Relaxed structures: LiAg3TiSe4

In LiAg3TiSe4, a fraction x of the Se atoms was replaced by S. Every composition used one cell of 9 atoms with 4 of these sites, and the atoms and the lattice relaxed.

LiAg3TiSe4 (P-43m), relaxed in PBEsol+U (our DFT code):
{"group": "P-43m", "cell": {"a": 6.062}, "sites": [["Ag", "3c", 0, 0.5, 0.5], ["Li", "1a", 0, 0, 0], ["Se", "4e", 0.264, 0.264, 0.264], ["Ti", "1b", 0.5, 0.5, 0.5]]}

LiAg3TiSe4 (P-43m), relaxed in r2SCAN+D3(BJ)-ATM (our DFT code):
{"group": "P-43m", "cell": {"a": 6.082}, "sites": [["Ag", "3c", 0, 0.5, 0.5], ["Li", "1a", 0, 0, 0], ["Se", "4e", 0.2647, 0.2647, 0.2647], ["Ti", "1b", 0.5, 0.5, 0.5]]}

LiAg3TiSe4 (P-43m), relaxed in MS-B86bl (VASP):
{"group": "P-43m", "cell": {"a": 6.137}, "sites": [["Ag", "3c", 0, 0.5, 0.5], ["Li", "1a", 0, 0, 0], ["Se", "4e", 0.2665, 0.2665, 0.2665], ["Ti", "1b", 0.5, 0.5, 0.5]]}

LiAg3TiSe3S (R3m), relaxed in PBEsol (VASP):
{"group": "R3m", "cell": {"a": 8.427, "c": 10.423}, "sites": [["Ag", "9b", 0.0047, 0.5023, 0.9938], ["Li", "3a", 0, 0, 0.0249], ["S", "3a", 0, 0, 0.2735], ["Se", "9b", 0.0131, 0.5065, 0.241], ["Ti", "3a", 0, 0, 0.4973]]}

LiAg3TiSe3S (R3m), relaxed in PBEsol+U (our DFT code):
{"group": "R3m", "cell": {"a": 8.471, "c": 10.468}, "sites": [["Ag", "9b", 0.0046, 0.5023, 0.9935], ["Li", "3a", 0, 0, 0.0264], ["S", "3a", 0, 0, 0.2737], ["Se", "9b", 0.0137, 0.5068, 0.2407], ["Ti", "3a", 0, 0, 0.4974]]}

LiAg3TiSe2S2 (Cmm2), relaxed in PBEsol (VASP):
{"group": "Cmm2", "cell": {"a": 8.353, "b": 8.407, "c": 5.929}, "sites": [["Ag", "2b", 0, 0.5, 0.9971], ["Ag", "4c", 0.25, 0.25, 0.482], ["Li", "2a", 0, 0, 0.0496], ["S", "4e", 0, 0.2745, 0.2649], ["Se", "4d", 0.2429, 0.5, 0.7325], ["Ti", "2b", 0, 0.5, 0.4945]]}

LiAg3TiSe2S2 (Cmm2), relaxed in PBEsol+U (our DFT code):
{"group": "Cmm2", "cell": {"a": 8.408, "b": 8.435, "c": 5.96}, "sites": [["Ag", "2b", 0, 0.5, 0.9964], ["Ag", "4c", 0.25, 0.25, 0.4809], ["Li", "2a", 0, 0, 0.0538], ["S", "4e", 0, 0.2745, 0.265], ["Se", "4d", 0.2421, 0.5, 0.7317], ["Ti", "2b", 0, 0.5, 0.4948]]}

LiAg3TiSe2S2 (Cmm2), relaxed in r2SCAN+D3(BJ)-ATM (our DFT code):
{"group": "Cmm2", "cell": {"a": 8.437, "b": 8.468, "c": 5.979}, "sites": [["Ag", "2b", 0, 0.5, 0.0028], ["Ag", "4c", 0.25, 0.25, 0.5188], ["Li", "2a", 0, 0, 0.9566], ["S", "4d", 0.2256, 0.5, 0.7324], ["Se", "4e", 0, 0.2595, 0.2671], ["Ti", "2b", 0, 0.5, 0.5041]]}

LiAg3TiSeS3 (R3m), relaxed in PBEsol (VASP):
{"group": "R3m", "cell": {"a": 8.315, "c": 10.174}, "sites": [["Ag", "9b", 0.0054, 0.5027, 0.9935], ["Li", "3a", 0, 0, 0.0225], ["S", "9b", 0.1809, 0.3618, 0.0864], ["Se", "3a", 0, 0, 0.7404], ["Ti", "3a", 0, 0, 0.4976]]}

LiAg3TiSeS3 (R3m), relaxed in PBEsol+U (our DFT code):
{"group": "R3m", "cell": {"a": 8.346, "c": 10.257}, "sites": [["Ag", "9b", 0.0057, 0.5029, 0.9928], ["Li", "3a", 0, 0, 0.0256], ["S", "9b", 0.1809, 0.3618, 0.0865], ["Se", "3a", 0, 0, 0.739], ["Ti", "3a", 0, 0, 0.4977]]}

LiAg3TiS4 (P-43m), unstable to distortion according to a learned potential, relaxed in PBEsol (VASP):
{"group": "P-43m", "cell": {"a": 5.831}, "sites": [["Ag", "3c", 0, 0.5, 0.5], ["Li", "1a", 0, 0, 0], ["S", "4e", 0.2689, 0.2689, 0.2689], ["Ti", "1b", 0.5, 0.5, 0.5]]}

LiAg3TiS4 (P-43m), unstable to distortion according to a learned potential, relaxed in PBEsol+U (our DFT code):
{"group": "P-43m", "cell": {"a": 5.863}, "sites": [["Ag", "3c", 0, 0.5, 0.5], ["Li", "1a", 0, 0, 0], ["S", "4e", 0.2693, 0.2693, 0.2693], ["Ti", "1b", 0.5, 0.5, 0.5]]}

LiAg3TiS4 (P-43m), unstable to distortion according to a learned potential, relaxed in MS-B86bl (VASP):
{"group": "P-43m", "cell": {"a": 5.948}, "sites": [["Ag", "3c", 0, 0.5, 0.5], ["Li", "1a", 0, 0, 0], ["S", "4e", 0.2718, 0.2718, 0.2718], ["Ti", "1b", 0.5, 0.5, 0.5]]}
